Y2HfZrO7 (Imma)

Y2HfZrO7 was built from Y2Hf2O7 (Fd-3m) by replacing 50% of the Hf by Zr in an ordered pattern.

How was it computed?
PBE: plane-wave DFT (VASP), gave the structure
HSE06@PBE: hybrid DFT (GPAW), at the PBE geometry
SevenNet-l3i5: machine-learned potential, relaxed for itself
r2SCAN: meta-GGA DFT (Quantum ESPRESSO), at the PBE geometry

Computing times, on virtual CPUs of a shared server
Method | k-points | One run
PBE (VASP) | 4×4×4 | not given
r2SCAN (Quantum ESPRESSO) | 4×4×4 | 22 min on 16 CPUs
HSE06@PBE (GPAW) | 2×2×2 | not given
SevenNet-l3i5 | n/a | 2.4 s on 1 CPU
One run is the wall time to compute the 22-atom cell from scratch, at fixed geometry with those k-points, plus any analysis of its bands, orbitals and charges, which differs between methods.

What does the calculation predict?
Band gap (eV): PBE gives 3.06, HSE06@PBE gives 4.76, r2SCAN gives 3.43
Formation energy (eV/atom): PBE gives −3.543, SevenNet-l3i5 gives −3.484
Volume per atom (Å³): PBE gives 13.25, SevenNet-l3i5 gives 13.40
Bulk modulus (GPa): SevenNet-l3i5 gives 167
Harmonic-mean electron mass (m_e): PBE gives 0.697

In PBE the gap is direct; the valence edge is mainly O p; the conduction edge is mainly Zr d and O p.

What is known of its stability?
At 0 K, SevenNet-l3i5 finds it unstable, with imaginary vibration at the zone centre (down to 47i cm⁻¹).

Where are the atoms?
data_Y2HfZrO7
_symmetry_space_group_name_H-M 'Imma'
_symmetry_Int_Tables_number 74
_cell_length_a 7.436
_cell_length_b 7.45
_cell_length_c 10.526
_cell_angle_alpha 90
_cell_angle_beta 90
_cell_angle_gamma 90
loop_
_atom_site_label
_atom_site_fract_x
_atom_site_fract_y
_atom_site_fract_z
O1 0.2873 0.035 0.125
O2 0 0.25 0.1583
O3 0 0.25 0.586
O4 0 0.75 0.1256
Y1 0 0 0
Y2 0.25 0.25 0.75
Zr1 0.25 0.25 0.25
Hf1 0 0 0.5

Y has 8 O at 2.27 to 2.54 Å; Hf has 6 O at 2.07 Å; Zr has 6 O at 2.09 Å.